Trigonal TaCo2NiSi5 from first principles

The starting structure is that of CoSi2 (Fm-3m), with 1/6 of the Si replaced by Ta and 1/3 of the Co replaced by Ni in one ordered arrangement.

Method
We optimised the atoms and lattice with plane-wave PBEsol in our DFT code, keeping the symmetry. For comparison we relaxed it with the machine-learned potential PET-OMat-S.

Computing times, on virtual CPUs of a shared AMD EPYC server
Method | k-points | One run
PBEsol (our DFT code) | 9×9×3 | 27 s on 1 CPU
r2SCAN (VASP) | 9×9×3 | not given
TASK (VASP) | 9×9×3 | not given
HSE06 (our DFT code) | 9×9×3 | 63 s on 4 CPUs
PET-OMat-S | n/a | under 1 s on 1 CPU
One run is the wall time to compute the 9-atom cell from scratch, at fixed geometry with those k-points, plus any analysis of its bands, orbitals and charges, which differs between methods.

The properties listed below are for a state with no moment on Co or Ni. The density of states is a broadened average over interpolated bands, and can be 20% or more from the value at the Fermi level itself.

Structure
data_TaCo2NiSi5
_symmetry_space_group_name_H-M 'P3m1'
_symmetry_Int_Tables_number 156
_cell_length_a 3.807
_cell_length_b 3.807
_cell_length_c 9.59
_cell_angle_alpha 90
_cell_angle_beta 90
_cell_angle_gamma 120
loop_
_atom_site_label
_atom_site_fract_x
_atom_site_fract_y
_atom_site_fract_z
Si1 0 0 0.7602
Si2 0.6667 0.3333 0.9281
Si3 0.6667 0.3333 0.4026
Si4 0.3333 0.6667 0.0845
Si5 0 0 0.2391
Co1 0 0 0.9989
Co2 0.3333 0.6667 0.3281
Ni1 0.6667 0.3333 0.6781
Ta1 0.3333 0.6667 0.5803

Stability
At 0 K, PBEsol finds no imaginary vibration at the zone centre.

Properties
Property | PBEsol | PET-OMat-S
Formation energy (eV/atom) | −0.508 | −0.414
Volume per atom (Å³) | 13.37 | 13.69
Bulk modulus (GPa) | 190 | 159
Density of states at E_F (states/eV per atom) | 0.22 | n/a
Shear modulus (GPa) | 75 | 73
Debye temperature from elasticity (K) | 465 | 459
Highest phonon at Γ (cm⁻¹) | 392 | 376

It has no band gap in PBEsol. It has none in HSE06 either.